Ir7RhNi2 (P3m1)

This crystal was built from Ru7PtNi2 (P3m1; itself made from Ru by substitution) by replacing Pt by Rh, then replacing Ru by Ir.

How was it computed?
We optimised the atoms and lattice with plane-wave PBEsol in our DFT code, keeping the symmetry. For comparison we relaxed it with the hybrid HSE06 (our DFT code) and the machine-learned potential PET-OMat-S.

Computing times, on virtual CPUs of a shared AMD EPYC server
Method | k-points | One run
PBEsol (our DFT code) | 15×15×2 | 76 s on 1 CPU
r2SCAN (GPAW) | 15×15×2 | not given
v2-sregTM (VASP) | 15×15×2 | not given
HSE06 (our DFT code) | 14×14×2 | 44 s on 12 CPUs
PET-OMat-S | n/a | under 1 s on 1 CPU
One run is the wall time to compute the 10-atom cell from scratch, at fixed geometry with those k-points, plus any analysis of its bands, orbitals and charges, which differs between methods.

The properties listed below are for a state with no moment on Ni. HSE06 tends to make a metal's bands too wide and its moments too large, so a GGA is often nearer to measurement. The density of states is a broadened average over interpolated bands, and can be 20% or more from the value at the Fermi level itself.

What does the calculation predict?
Property | Method and value
Formation energy (eV/atom) | PBEsol gives 0.070, HSE06 gives 0.142, PET-OMat-S gives 0.063
Volume per atom (Å³) | PBEsol gives 13.41, HSE06 gives 13.37, PET-OMat-S gives 13.89
Bulk modulus (GPa) | PET-OMat-S gives 294
Density of states at E_F (states/eV per atom) | PBEsol gives 1.38, HSE06 gives 0.87

It has no band gap in PBEsol, and the states at the Fermi level are mainly Ir d and Ni d. It has none in HSE06 either.

What is known of its stability?
At 0 K, PET-OMat-S finds no imaginary vibration at the zone centre. In PBEsol it is unstable against its elements.

Where are the atoms?
The crystal is trigonal (P3m1). Its primitive cell in fractional coordinates:
a, b, c = 2.697, 2.697, 21.293 Å; α, β, γ = 90°, 90°, 120°
Ni 0.6667 0.3333 0.0552
Ni 0.6667 0.3333 0.2442
Ir 0 0 0.1497
Ir 0 0 0.3396
Ir 0.6667 0.3333 0.4427
Ir 0 0 0.5472
Ir 0.6667 0.3333 0.6507
Ir 0.6667 0.3333 0.8572
Ir 0 0 0.9597
Rh 0 0 0.7538